Relaxed structures: Ta3Pd2

Biaxial strain was applied to Ta3Pd2 in the (100) plane. Positive strain is tensile. The atoms and the rest of the lattice relaxed, so that the only stress is the imposed one.

Ta3Pd2 (I4/mmm), relaxed in PBEsol (Quantum ESPRESSO):
{"group": "I4/mmm", "cell": {"a": 3.273, "c": 15.288}, "sites": [["Pd", "4e", 0, 0, 0.1988], ["Ta", "2a", 0, 0, 0], ["Ta", "4e", 0, 0, 0.3925]]}

Ta3Pd2 (I4/mmm), relaxed in AM05 (VASP):
{"group": "I4/mmm", "cell": {"a": 3.268, "c": 15.279}, "sites": [["Pd", "4e", 0, 0, 0.199], ["Ta", "2a", 0, 0, 0], ["Ta", "4e", 0, 0, 0.3924]]}

Ta3Pd2 (I4/mmm), -3% biaxial strain in the (100) plane, relaxed in r2SCAN (VASP):
{"group": "Immm", "cell": {"a": 3.19, "b": 3.44, "c": 15.022}, "sites": [["Pd", "4i", 0, 0, 0.1995], ["Ta", "2a", 0, 0, 0], ["Ta", "4i", 0, 0, 0.3922]]}

Ta3Pd2 (I4/mmm), -3% biaxial strain in the (100) plane, relaxed in PBEsol (Quantum ESPRESSO):
{"group": "Immm", "cell": {"a": 3.174, "b": 3.424, "c": 14.83}, "sites": [["Pd", "4i", 0, 0, 0.1997], ["Ta", "2a", 0, 0, 0], ["Ta", "4i", 0, 0, 0.3923]]}

Ta3Pd2 (I4/mmm), -1.5% biaxial strain in the (100) plane, relaxed in r2SCAN (VASP):
{"group": "Immm", "cell": {"a": 3.239, "b": 3.362, "c": 15.254}, "sites": [["Pd", "4i", 0, 0, 0.1989], ["Ta", "2a", 0, 0, 0], ["Ta", "4i", 0, 0, 0.3923]]}

Ta3Pd2 (I4/mmm), -1.5% biaxial strain in the (100) plane, relaxed in PBEsol (Quantum ESPRESSO):
{"group": "Immm", "cell": {"a": 3.223, "b": 3.345, "c": 15.059}, "sites": [["Pd", "4i", 0, 0, 0.1992], ["Ta", "2a", 0, 0, 0], ["Ta", "4i", 0, 0, 0.3924]]}

Ta3Pd2 (I4/mmm), +1.5% biaxial strain in the (100) plane, relaxed in r2SCAN (VASP):
{"group": "Immm", "cell": {"a": 3.214, "b": 3.338, "c": 15.718}, "sites": [["Pd", "4i", 0, 0, 0.198], ["Ta", "2a", 0, 0, 0], ["Ta", "4i", 0, 0, 0.3923]]}

Ta3Pd2 (I4/mmm), +1.5% biaxial strain in the (100) plane, relaxed in PBEsol (Quantum ESPRESSO):
{"group": "Immm", "cell": {"a": 3.201, "b": 3.322, "c": 15.518}, "sites": [["Pd", "4i", 0, 0, 0.1983], ["Ta", "2a", 0, 0, 0], ["Ta", "4i", 0, 0, 0.3926]]}

Ta3Pd2 (I4/mmm), +3% biaxial strain in the (100) plane, relaxed in r2SCAN (VASP):
{"group": "Immm", "cell": {"a": 3.13, "b": 3.387, "c": 15.951}, "sites": [["Pd", "4j", 0, 0.5, 0.3022], ["Ta", "2b", 0, 0.5, 0.5], ["Ta", "4j", 0, 0.5, 0.1079]]}

Ta3Pd2 (I4/mmm), +3% biaxial strain in the (100) plane, relaxed in PBEsol (Quantum ESPRESSO):
{"group": "Immm", "cell": {"a": 3.118, "b": 3.371, "c": 15.747}, "sites": [["Pd", "4i", 0, 0, 0.1981], ["Ta", "2a", 0, 0, 0], ["Ta", "4i", 0, 0, 0.3924]]}

Ta3Pd2 (I4/mmm), +3% biaxial strain in the (100) plane, relaxed in AM05 (VASP):
{"group": "Immm", "cell": {"a": 3.115, "b": 3.366, "c": 15.738}, "sites": [["Pd", "4j", 0, 0.5, 0.3016], ["Ta", "2b", 0, 0.5, 0.5], ["Ta", "4j", 0, 0.5, 0.1078]]}

Ta3Pd2 (I4/mmm), +3% biaxial strain in the (100) plane, other dimensions held, relaxed in r2SCAN (VASP):
{"group": "Immm", "cell": {"a": 3.289, "b": 3.387, "c": 15.951}, "sites": [["Pd", "4j", 0, 0.5, 0.3034], ["Ta", "2b", 0, 0.5, 0.5], ["Ta", "4j", 0, 0.5, 0.1075]]}

Ta3Pd2 (I4/mmm), +3% biaxial strain in the (100) plane, other dimensions held, relaxed in PBEsol (Quantum ESPRESSO):
{"group": "Immm", "cell": {"a": 3.273, "b": 3.371, "c": 15.747}, "sites": [["Pd", "4j", 0, 0.5, 0.3029], ["Ta", "2b", 0, 0.5, 0.5], ["Ta", "4j", 0, 0.5, 0.1072]]}
